Trigonal LaAlSe3 from first principles

LaAlSe3 was derived from LaGaO3 (R-3c) by replacing O by Se, then relaxing it anew from a structure of space group R3c, then replacing Ga by Al.

Method
The geometry is from PBE (VASP, 450 eV cutoff) under symmetry constraints. Single-point runs followed with the hybrid HSE06 (VASP) and r2SCAN (VASP). Values from the machine-learned potential SevenNet-0 follow a separate relaxation.

Computing times, on virtual CPUs of a shared server
Method | k-points | One run
PBE (VASP) | 4×4×4 | 3.7 min on 1 CPU
r2SCAN (VASP) | 4×4×4 | 10 min on 1 CPU
HSE06 (VASP) | 2×2×2 | 4.8 min on 2 CPUs
SevenNet-0 | n/a | under 1 s on 1 CPU
One run is the wall time to compute the 10-atom cell from scratch, at fixed geometry with those k-points, plus any analysis of its bands, orbitals and charges, which differs between methods.

The relaxed crystal lies within 0.1 Å of the higher symmetry R-3c. In a test of crystals so near a higher symmetry, about one in twenty had stopped over 1 meV per atom short of its minimum.

Properties
Band gap (eV): PBE gives 2.24, HSE06 gives 3.08, r2SCAN gives 2.64
Formation energy (eV/atom): PBE gives −1.274, SevenNet-0 gives −1.287
Volume per atom (Å³): PBE gives 32.20, SevenNet-0 gives 31.81
Harmonic-mean electron mass (m_e): PBE gives 0.696
Harmonic-mean hole mass (m_e): PBE gives 0.93

In PBE the gap is indirect; the valence edge is mainly Se p; the conduction edge is mainly La d. The hybrid HSE06@PBE in the program GPAW has no result, as it didn't converge within the allowed steps.

Stability
At 0 K, SevenNet-0 finds a vibration that is very soft or unstable.

Structure
The crystal is trigonal (R3c). Its primitive cell in extended XYZ format, in Å:
10
Lattice="3.5652 -7.3127 -2.0584 0 -7.3127 4.1167 -3.5652 -7.3127 -2.0584" pbc="T T T"
Se 1.153 -11.974 -2.018
Se 1.172 -11.974 2.007
Se -2.324 -11.974 0.011
Se -1.241 -8.318 -2.047
Se 2.393 -8.318 -0.051
Se -1.153 -8.318 2.098
Al 0 -11.965 0
Al 0 -0.996 0
La 0 -17.446 0
La 0 -6.477 0

La has 6 Se at 3.02 Å; Al has 3 Se at 2.32 Å.